Crystal record: TiZrCrN3 (I4mm)

This crystal was derived from HfZrCrN3 (I4mm; itself made from HfN by substitution) by replacing Hf by Ti.

How was it computed?
Structure relaxed by PBE in a DFT program. Also run on that structure: the hybrid HSE06. Relaxed separately: the machine-learned potential SevenNet-0.

Computing times, on virtual CPUs of a shared Intel Xeon (Granite Rapids) server
Method | k-points | One run
PBE | 11×11×11 | 1.8 min on 2 CPUs
HSE06 | 6×6×6 | 14 min on 2 CPUs
SevenNet-0 | n/a | under 1 s on 1 CPU
One run is the wall time to compute the 6-atom cell from scratch, at fixed geometry with those k-points, plus any analysis of its bands, orbitals and charges, which differs between methods.

The density of states is a broadened average over interpolated bands, and can be 20% or more from the value at the Fermi level itself. Bulk TiZrCrN3 was computed with parallel spins. At its relaxed geometry under PBE, the lower of two antiparallel starts ends within 15 meV per magnetic atom, so the true order is left open.

Where are the atoms?
Tetragonal, I4mm (No. 107), with a = 3.105 Å, c = 12.976 Å
N 2a (0, 0, 0.1623), 2a (0, 0, 0.8326), 2a (0, 0, 0.5046)
Cr 2a (0, 0, 0.6610)
Zr 2a (0, 0, 0.3283)
Ti 2a (0, 0, 0.0112)

What is known of its stability?
At 0 K, SevenNet-0 finds it unstable, with imaginary vibration in a supercell of 24 atoms (down to 51i cm⁻¹).

What does the calculation predict?
Property | Method and value
Formation energy (eV/atom) | PBE gives −1.238, SevenNet-0 gives −1.247
Spin moment per atom (μB) | PBE gives 0.38, HSE06 gives 0.47
Volume per atom (Å³) | PBE gives 10.43, SevenNet-0 gives 10.44
Bulk modulus (GPa) | SevenNet-0 gives 263
Density of states at E_F (states/eV per atom) | PBE gives 0.40

It has no band gap in PBE, and the states at the Fermi level are mainly Cr d and Ti d.